Relaxed structures: BaInBi4

The amount of Sb in BaInBi4 was varied, by putting it in place of one Bi atom in cells of 24 and 6 atoms. In each cell the atoms and the lattice relaxed.

BaInBi4 (F-43m), relaxed in PBEsol (GPAW):
{"group": "F-43m", "cell": {"a": 9.324}, "sites": [["Ba", "4a", 0, 0, 0], ["Bi", "16e", 0.1235, 0.1235, 0.6235], ["In", "4c", 0.25, 0.25, 0.25]]}

BaInBi4 (F-43m), relaxed in vdW-DF-cx (Quantum ESPRESSO):
{"group": "F-43m", "cell": {"a": 9.338}, "sites": [["Ba", "4a", 0, 0, 0], ["Bi", "16e", 0.1236, 0.1236, 0.6236], ["In", "4c", 0.25, 0.25, 0.25]]}

BaInBi4 (F-43m), relaxed in SCAN+rVV10 (VASP):
{"group": "F-43m", "cell": {"a": 9.351}, "sites": [["Ba", "4a", 0, 0, 0], ["Bi", "16e", 0.1235, 0.1235, 0.6235], ["In", "4c", 0.25, 0.25, 0.25]]}

BaInBi4 (F-43m), relaxed in r2SCAN+SOC (our DFT code):
{"group": "F-43m", "cell": {"a": 9.497}, "sites": [["Ba", "4a", 0, 0, 0], ["Bi", "16e", 0.1239, 0.1239, 0.6239], ["In", "4c", 0.25, 0.25, 0.25]]}

BaInBi4 (F-43m), relaxed in HSE06 (our DFT code):
{"group": "F-43m", "cell": {"a": 9.421}, "sites": [["Ba", "4a", 0, 0, 0], ["Bi", "16e", 0.1232, 0.1232, 0.6232], ["In", "4c", 0.25, 0.25, 0.25]]}

Sb substituting for Bi in BaInBi4 (F-43m), 6.25% Sb, relaxed in r2SCAN (VASP) (doubtful: the cells may differ in a second way, such as a distortion that only some of them made, so their differences needn't come from the stated change):
{"group": "R3m", "cell": {"a": 13.81, "c": 15.402}, "sites": [["Ba", "3a", 0, 0, 0.9981], ["Ba", "9b", 0.0003, 0.5002, 0.992], ["Bi", "9b", 0.083, 0.1659, 0.5438], ["Bi", "9b", 0.167, 0.334, 0.7156], ["Bi", "9b", 0.1687, 0.0843, 0.2189], ["Bi", "18c", 0.0004, 0.2487, 0.8809], ["In", "3a", 0, 0, 0.7286], ["In", "9b", 0.1667, 0.3334, 0.0649], ["Sb", "3a", 0, 0, 0.3822]]}

Sb substituting for Bi in BaInBi4 (F-43m), 6.25% Sb, relaxed in PBEsol (GPAW) (doubtful: the cells may differ in a second way, such as a distortion that only some of them made, so their differences needn't come from the stated change):
{"group": "R3m", "cell": {"a": 13.396, "c": 15.542}, "sites": [["Ba", "3a", 0, 0, 0.005], ["Ba", "9b", 0.1673, 0.3347, 0.3275], ["Bi", "9b", 0.0042, 0.5021, 0.3774], ["Bi", "9b", 0.0827, 0.1653, 0.5363], ["Bi", "9b", 0.17, 0.085, 0.2132], ["Bi", "18c", 0.0014, 0.2489, 0.8784], ["In", "3a", 0, 0, 0.757], ["In", "9b", 0.172, 0.344, 0.0767], ["Sb", "3a", 0, 0, 0.3748]]}

Sb substituting for Bi in BaInBi4 (F-43m), 6.25% Sb, relaxed in HSE06 (our DFT code) (doubtful: the cells may differ in a second way, such as a distortion that only some of them made, so their differences needn't come from the stated change):
{"group": "R3m", "cell": {"a": 13.66, "c": 15.487}, "sites": [["Ba", "3a", 0, 0, 0.0014], ["Ba", "9b", 0.0003, 0.5001, 0.9932], ["Bi", "9b", 0.0825, 0.1649, 0.5414], ["Bi", "9b", 0.1668, 0.3337, 0.7122], ["Bi", "9b", 0.1695, 0.0847, 0.2164], ["Bi", "18c", 0.0013, 0.249, 0.8783], ["In", "3a", 0, 0, 0.7433], ["In", "9b", 0.1687, 0.3375, 0.0724], ["Sb", "3a", 0, 0, 0.3788]]}

Sb substituting for Bi in BaInBi4 (F-43m), 25% Sb, relaxed in r2SCAN (VASP) (doubtful: the cells may differ in a second way, such as a distortion that only some of them made, so their differences needn't come from the stated change):
6
Lattice="0 4.7641 4.7641 4.6301 0.1339 4.6301 4.7641 4.7641 0" pbc="T T T"
Bi 3.497 3.675 3.497
Bi 5.853 6.031 3.497
Ba 4.767 9.525 4.767
Sb 5.766 3.762 5.766
Bi 3.497 6.031 5.853
In 7.217 7.075 7.217

Sb substituting for Bi in BaInBi4 (F-43m), 25% Sb, relaxed in PBEsol (GPAW):
6
Lattice="0 4.6673 4.6673 4.5771 0.0901 4.5771 4.6673 4.6673 0" pbc="T T T"
Bi 3.468 3.565 3.468
Bi 5.77 5.866 3.468
Ba 4.669 9.333 4.669
Sb 5.725 3.609 5.725
Bi 3.468 5.866 5.77
In 6.989 7.013 6.989

Sb substituting for Bi in BaInBi4 (F-43m), 25% Sb, relaxed in vdW-DF-cx (Quantum ESPRESSO):
6
Lattice="0 4.6706 4.6706 4.5942 0.0765 4.5942 4.6706 4.6706 0" pbc="T T T"
Ba 0 0 0
Bi 3.48 3.556 3.48
Bi 5.785 5.861 3.48
Sb 5.748 3.593 5.748
Bi 3.48 5.861 5.785
In 6.984 7.028 6.984

Sb substituting for Bi in BaInBi4 (F-43m), 25% Sb, relaxed in SCAN+rVV10 (VASP) (doubtful: the cells may differ in a second way, such as a distortion that only some of them made, so their differences needn't come from the stated change):
6
Lattice="0 4.7129 4.7129 4.583 0.1299 4.583 4.7129 4.7129 0" pbc="T T T"
Bi 3.458 3.631 3.458
Bi 5.795 5.968 3.458
Ba 4.716 9.423 4.716
Sb 5.709 3.717 5.709
Bi 3.458 5.968 5.795
In 7.141 6.998 7.141

Sb substituting for Bi in BaInBi4 (F-43m), 25% Sb, relaxed in r2SCAN+SOC (our DFT code) (doubtful: the cells may differ in a second way, such as a distortion that only some of them made, so their differences needn't come from the stated change):
6
Lattice="0 4.794 4.794 4.6469 0.1471 4.6469 4.794 4.794 0" pbc="T T T"
Bi 3.501 3.699 3.501
Bi 5.889 6.087 3.501
Ba 4.644 0.15 4.644
Sb 5.782 3.806 5.782
Bi 3.501 6.087 5.889
In 7.292 7.09 7.292

Sb substituting for Bi in BaInBi4 (F-43m), 25% Sb, relaxed in HSE06 (our DFT code):
6
Lattice="0 4.719 4.719 4.6252 0.0938 4.6252 4.719 4.719 0" pbc="T T T"
Bi 3.506 3.609 3.506
Bi 5.829 5.932 3.506
Ba 4.72 9.437 4.72
Sb 5.777 3.661 5.777
Bi 3.506 5.932 5.829
In 7.077 7.08 7.077
